Relaxed structures: SnGe3Se2Te2

One point defect at a time was put into SnGe3Se2Te2: Ge vacancy (next to 4 Se and 2 Te); Te vacancy (site 2 of 2). The perfect cell has 32 atoms. Its lattice was held, and the atoms relaxed.

SnGe3Se2Te2 (Pm), relaxed in PBEsol (GPAW):
{"group": "Pm", "cell": {"a": 4.191, "b": 4.104, "c": 11.838, "beta": 98.35}, "sites": [["Ge", "1a", 0.2475, 0, 0.6293], ["Ge", "1b", 0.6747, 0.5, 0.3676], ["Ge", "1b", 0.8981, 0.5, 0.8528], ["Se", "1b", 0.5985, 0.5, 0.1509], ["Se", "1b", 0.8366, 0.5, 0.634], ["Sn", "1a", 0.1205, 0, 0.1119], ["Te", "1a", 0.1846, 0, 0.3792], ["Te", "1a", 0.4395, 0, 0.8743]]}

A neutral Ge vacancy (next to 4 Se and 2 Te) in SnGe3Se2Te2 (Pm), 32-atom cell, relaxed in PBEsol (GPAW):
31
Lattice="0 -1.1239 8.307 -8.2073 -0.5619 4.1535 0 -11.2752 -4.0195" pbc="T T T"
Te 0 -9.988 -1.495
Te 0 -4.57 -0.758
Ge -6.2 -10.042 0.546
Ge -2.055 -9.996 0.589
Se -6.161 -7.562 0.754
Se -2.088 -7.564 1.11
Ge -2.015 -4.579 1.285
Se -2.046 -2.044 1.641
Te 0 -10.774 2.588
Te -4.133 -10.719 2.609
Ge -3.833 -7.845 3.024
Ge 0 -7.837 3.022
Te -4.106 -4.966 3.43
Te 0 -4.956 3.43
Sn 0 -1.667 3.545
Sn -4.105 -1.867 3.603
Ge -6.152 -10.558 4.742
Ge -2.007 -10.604 4.7
Se -2.047 -8.124 4.907
Se -6.12 -8.126 5.264
Ge -6.192 -5.141 5.439
Ge -2.054 -5.108 5.451
Se -6.161 -2.605 5.795
Se -2.067 -2.595 5.807
Te -4.074 -11.281 6.762
Ge -4.374 -8.407 7.178
Te -4.102 -5.528 7.583
Sn 0 -2.671 7.743
Sn -4.102 -2.429 7.757
Ge -6.153 -5.67 9.604
Se -6.141 -3.157 9.96

A neutral Te vacancy (site 2 of 2) in SnGe3Se2Te2 (Pm), 32-atom cell, relaxed in PBEsol (GPAW):
31
Lattice="0 -1.1239 8.307 -8.2073 -0.5619 4.1535 0 -11.2752 -4.0195" pbc="T T T"
Te 0 -10.106 -1.713
Ge 0 -7.336 -1.043
Te 0 -4.286 -0.714
Sn 0 -1.226 -0.37
Ge -2.044 -10.109 0.502
Ge -6.155 -10.112 0.567
Se -2.064 -7.561 0.682
Se -6.149 -7.546 0.748
Ge -2.009 -4.478 1.428
Se -2.015 -1.981 1.791
Te -4.094 -10.659 2.426
Te 0 -10.457 2.456
Ge -4.098 -7.895 3.156
Ge 0 -7.801 3.197
Te -4.204 -4.902 3.43
Sn 0 -3.001 3.623
Sn -4.108 -1.849 3.781
Ge -6.163 -10.671 4.655
Ge -2.052 -10.674 4.721
Se -6.143 -8.123 4.835
Se -2.058 -8.108 4.902
Ge -6.198 -5.04 5.581
Ge -2.04 -5.013 5.554
Se -2.03 -2.489 5.82
Se -6.192 -2.542 5.945
Te -4.113 -11.221 6.58
Ge -4.109 -8.457 7.31
Te -4.004 -5.464 7.583
Sn -4.099 -2.411 7.934
Ge -6.168 -5.575 9.708
Se -6.178 -3.051 9.973
